Relaxed structures: InSbPAs

Biaxial strain was applied to InSbPAs in the (010) plane. Positive strain is tensile. Indices refer to the conventional cell of the ordered crystal (Pmm2). On the tetragonal axes of the simpler crystal in which P and As aren't told apart, (010) is of the type {001}. The atoms and the rest of the lattice relaxed, so that the only stress is the imposed one.

InSbPAs (Pmm2), unstable to distortion according to a learned potential, relaxed in PBE (CP2K):
{"group": "Pmm2", "cell": {"a": 4.087, "b": 5.582, "c": 4.29}, "sites": [["As", "1d", 0.5, 0.5, 0.9425], ["In", "1c", 0.5, 0, 0.797], ["P", "1a", 0, 0, 0.3999], ["Sb", "1b", 0, 0.5, 0.3606]]}

InSbPAs (Pmm2), -1.5% biaxial strain in the (010) plane, relaxed in PBEsol (VASP):
{"group": "Pmm2", "cell": {"a": 3.921, "b": 5.583, "c": 4.007}, "sites": [["As", "1d", 0.5, 0.5, 0.8956], ["In", "1c", 0.5, 0, 0.862], ["P", "1a", 0, 0, 0.3807], ["Sb", "1b", 0, 0.5, 0.3617]]}

InSbPAs (Pmm2), -1.5% biaxial strain in the (010) plane, relaxed in PBE (CP2K):
{"group": "Pmm2", "cell": {"a": 4.027, "b": 5.621, "c": 4.229}, "sites": [["As", "1d", 0.5, 0.5, 0.9316], ["In", "1c", 0.5, 0, 0.814], ["P", "1a", 0, 0, 0.3937], ["Sb", "1b", 0, 0.5, 0.3607]]}

InSbPAs (Pmm2), -0.75% biaxial strain in the (010) plane, relaxed in PBEsol (VASP):
{"group": "Pmm2", "cell": {"a": 3.951, "b": 5.561, "c": 4.037}, "sites": [["As", "1d", 0.5, 0.5, 0.9058], ["In", "1c", 0.5, 0, 0.8498], ["P", "1a", 0, 0, 0.3827], ["Sb", "1b", 0, 0.5, 0.3616]]}

InSbPAs (Pmm2), -0.75% biaxial strain in the (010) plane, relaxed in PBE (CP2K):
{"group": "Pmm2", "cell": {"a": 4.058, "b": 5.6, "c": 4.261}, "sites": [["As", "1d", 0.5, 0.5, 0.9378], ["In", "1c", 0.5, 0, 0.8043], ["P", "1a", 0, 0, 0.3969], ["Sb", "1b", 0, 0.5, 0.361]]}

InSbPAs (Pmm2), +0.75% biaxial strain in the (010) plane, relaxed in PBEsol (VASP):
{"group": "Pmm2", "cell": {"a": 4.01, "b": 5.524, "c": 4.098}, "sites": [["As", "1d", 0.5, 0.5, 0.924], ["In", "1c", 0.5, 0, 0.8251], ["P", "1a", 0, 0, 0.3872], ["Sb", "1b", 0, 0.5, 0.3637]]}

InSbPAs (Pmm2), +0.75% biaxial strain in the (010) plane, relaxed in PBE (CP2K):
{"group": "Pmm2", "cell": {"a": 4.119, "b": 5.562, "c": 4.325}, "sites": [["As", "1d", 0.5, 0.5, 0.9465], ["In", "1c", 0.5, 0, 0.7906], ["P", "1a", 0, 0, 0.4037], ["Sb", "1b", 0, 0.5, 0.3592]]}

InSbPAs (Pmm2), +1.5% biaxial strain in the (010) plane, relaxed in PBEsol (VASP):
{"group": "Pmm2", "cell": {"a": 4.04, "b": 5.503, "c": 4.129}, "sites": [["As", "1d", 0.5, 0.5, 0.9321], ["In", "1c", 0.5, 0, 0.8131], ["P", "1a", 0, 0, 0.3896], ["Sb", "1b", 0, 0.5, 0.3652]]}

InSbPAs (Pmm2), +1.5% biaxial strain in the (010) plane, relaxed in PBE (CP2K):
{"group": "Pmm2", "cell": {"a": 4.15, "b": 5.542, "c": 4.357}, "sites": [["As", "1d", 0.5, 0.5, 0.9512], ["In", "1c", 0.5, 0, 0.7832], ["P", "1a", 0, 0, 0.4069], ["Sb", "1b", 0, 0.5, 0.3587]]}

InSbPAs (Pmm2), +1.5% biaxial strain in the (010) plane, other dimensions held, relaxed in PBEsol (VASP):
{"group": "Pmm2", "cell": {"a": 4.04, "b": 5.544, "c": 4.129}, "sites": [["As", "1d", 0.5, 0.5, 0.9299], ["In", "1c", 0.5, 0, 0.8167], ["P", "1a", 0, 0, 0.3902], ["Sb", "1b", 0, 0.5, 0.3632]]}

InSbPAs (Pmm2), +1.5% biaxial strain in the (010) plane, other dimensions held, relaxed in PBE (CP2K):
{"group": "Pmm2", "cell": {"a": 4.15, "b": 5.581, "c": 4.357}, "sites": [["As", "1d", 0.5, 0.5, 0.9499], ["In", "1c", 0.5, 0, 0.7847], ["P", "1a", 0, 0, 0.4073], ["Sb", "1b", 0, 0.5, 0.3581]]}
